YAuZnAl2 (I4mm)

This crystal was built from YCuZnAl2 (I4mm) by replacing Cu by Au.

r2SCAN: meta-GGA DFT, gave the structure
HSE06: hybrid DFT, relaxed for itself

Computing times, on virtual CPUs of a shared AMD EPYC server
Method | k-points | One run
r2SCAN | 10×10×10 | 51 s on 1 CPU
r2SCAN+SOC | 10×10×10 | 1.8 min on 1 CPU
HSE06 | 8×8×8 | 82 s on 4 CPUs
One run is the wall time to compute the 5-atom cell from scratch, at fixed geometry with those k-points, plus any analysis of its bands, orbitals and charges, which differs between methods.

The plasma energy is the unscreened one, from the bands' slopes on the Fermi surface, which was sampled on a fine grid of its own, and not on the k-mesh. It is not the plasmon's energy, which is shifted by transitions between bands. Among metals that have been measured, Drude fits to optical data mostly come within 10% of such values for simple and noble metals. They are up to about 40% lower for transition metals and their compounds, and lower still for strongly correlated ones. The mean over directions is a root mean square. Spin-orbit coupling can matter with Au: in tests on metals with 5d elements, it lowered the plasma energy by 5% typically and 17% at most. The resistivity is only the part that phonons cause in a perfect, ordered crystal, by the Boltzmann equation with harmonic phonons and no thermal expansion. In tests, half of 74 compounds measured 1.1 to 2 times r2SCAN's value, or 1.2 to 2.1 times PBEsol's, in part from their defects. A quarter measured more, carbides often several times as much, and a few about a third less than was computed. Spin-orbit coupling is left out, and can matter with Au: in tests with Ta, W, Re, Ir and Pt, leaving it out put the resistivity 4 to 36% low. The mean over directions is the inverse of the mean conductivity, and is near a polycrystal's value. HSE06 tends to make a metal's bands too wide and its moments too large, so a GGA is often nearer to measurement.

{"space_group": "I4mm (No. 107)", "abc_angstrom": [4.125, 4.125, 11.121], "angles": [90, 90, 90], "sites": [["Al", "4b", 0, 0.5, 0.2513], ["Au", "2a", 0, 0, 0.6143], ["Zn", "2a", 0, 0, 0.3885], ["Y", "2a", 0, 0, 0.9937]]}

Property | r2SCAN | HSE06
Formation energy (eV/atom) | −0.646 | −0.621
Volume per atom (Å³) | 18.92 | 19.13
Resistivity from phonons at 300 K (mean over directions), in μΩ cm | 13.4 | n/a
Drude plasma energy (mean over directions), in eV | 5.56 | n/a

It has no band gap in r2SCAN. It has none in HSE06 either.

At 0 K, r2SCAN finds no imaginary vibration in a supercell of 320 atoms.